Relaxed structures: Mg2Cd2S3Te

One point defect at a time was put into Mg2Cd2S3Te: S vacancy (next to 2 Cd and 4 Mg); S vacancy (next to 4 Cd and 2 Mg). The perfect cell has 32 atoms. Its lattice was held, and the atoms relaxed.

A neutral S vacancy (next to 2 Cd and 4 Mg) in Mg2Cd2S3Te (Cmmm), 32-atom cell, relaxed in PBEsol:
{"group": "C2/m", "cell": {"a": 13.493, "b": 15.458, "c": 7.78, "beta": 125.21}, "sites": [["Cd", "4i", 0.2405, 0.5, 0.2183], ["Cd", "4i", 0.247, 0, 0.2336], ["Cd", "8j", 0.2452, 0.2504, 0.7589], ["Mg", "8j", 0.0058, 0.3783, 0.7488], ["Mg", "8j", 0.0165, 0.1418, 0.7979], ["S", "2a", 0, 0, 0], ["S", "2b", 0, 0.5, 0], ["S", "2d", 0, 0.5, 0.5], ["S", "4g", 0, 0.2611, 0], ["S", "4h", 0, 0.2534, 0.5], ["S", "8j", 0.2463, 0.1248, 0.9989], ["Te", "8j", 0.2375, 0.1234, 0.4943]]}

A neutral S vacancy (next to 4 Cd and 2 Mg) in Mg2Cd2S3Te (Cmmm), 32-atom cell, relaxed in PBEsol:
31
Lattice="7.7803 0 0 -3.8901 -5.5121 -7.729 -3.8901 5.5121 -7.729" pbc="T T T"
Cd -5.987 0.008 -15.3
Te -3.671 0.007 -13.415
Cd 1.547 -0.003 -12.022
Cd -1.263 0.006 -11.947
S -1.823 -2.709 -11.538
S -1.815 2.716 -11.532
Te -4.13 0.004 -9.899
Mg 0.153 -2.629 -9.734
Mg 0.163 2.637 -9.743
Mg -3.902 -2.84 -9.551
Mg -3.899 2.852 -9.554
S -0.154 0.004 -9.491
Cd -2.025 0.044 -7.896
Cd 1.833 0.002 -7.772
S 1.868 -2.773 -7.665
S 1.873 2.781 -7.665
S -2.166 -2.926 -7.515
S -2.165 2.935 -7.51
Te 3.965 0.001 -5.852
Mg -0.052 -2.619 -5.785
S 0.039 0.006 -5.766
Mg -0.035 2.632 -5.765
Mg 3.838 -2.782 -5.686
Mg 3.833 2.786 -5.685
Cd 1.762 0.002 -3.89
S -1.853 -2.674 -3.809
Cd -1.832 0.004 -3.814
S -1.858 2.684 -3.805
Te 3.728 0.004 -1.935
S -0.045 0.005 -1.835
Cd 5.89 0.003 -0.077
